Crystal record: Hf2Cu3Ga (Fmmm)

The starting structure is a calculated one from the Alexandria database (agm003433591).

Method
We optimised the atoms and lattice with plane-wave r2SCAN in our DFT code, keeping the symmetry. We then ran LDA (GPAW) on the result. For comparison we relaxed it with the machine-learned potential PET-OMat-S and the hybrid HSE06 (our DFT code).

Computing times, on virtual CPUs of a shared AMD EPYC server
Method | k-points | One run
r2SCAN (our DFT code) | 7×7×7 | 73 s on 2 CPUs
r2SCAN (VASP) | 7×7×7 | not given
LDA (GPAW) | 7×7×7 | not given
r2SCAN+SOC (our DFT code) | 7×7×7 | 3.4 min on 4 CPUs
M11-L (VASP) | 7×7×7 | not given
HSE06 (our DFT code) | 7×7×7 | 69 s on 16 CPUs
PET-OMat-S | n/a | under 1 s on 1 CPU
One run is the wall time to compute the 12-atom cell from scratch, at fixed geometry with those k-points, plus any analysis of its bands, orbitals and charges, which differs between methods.

HSE06 tends to make a metal's bands too wide and its moments too large, so a GGA is often nearer to measurement. The density of states is a broadened average over interpolated bands, and can be 20% or more from the value at the Fermi level itself. The k-mesh alone can make changes of about 3% in the density of states, so its trend here is hardly resolved.

Structure
Orthorhombic, Fmmm (No. 69), with a = 6.046 Å, b = 8.422 Å, c = 14.603 Å
Cu 8i (0, 0, 0.1661), 16m (0, 0.250, 0.0830)
Ga 8i (0, 0, 0.3337)
Hf 8f (1/4, 1/4, 1/4), 8g (0.244, 0, 0)

Properties
Property | Method and value
Formation energy (eV/atom) | r2SCAN gives −0.256, PET-OMat-S gives −0.241, HSE06 gives −0.207
Density of states within 0.4 eV of E_F (states/eV per atom) | r2SCAN gives 0.64, HSE06 gives 0.55, LDA gives 0.70

Stability
At 0 K, PBEsol in our DFT code finds it unstable, with imaginary vibration at the zone centre (down to 31i cm⁻¹).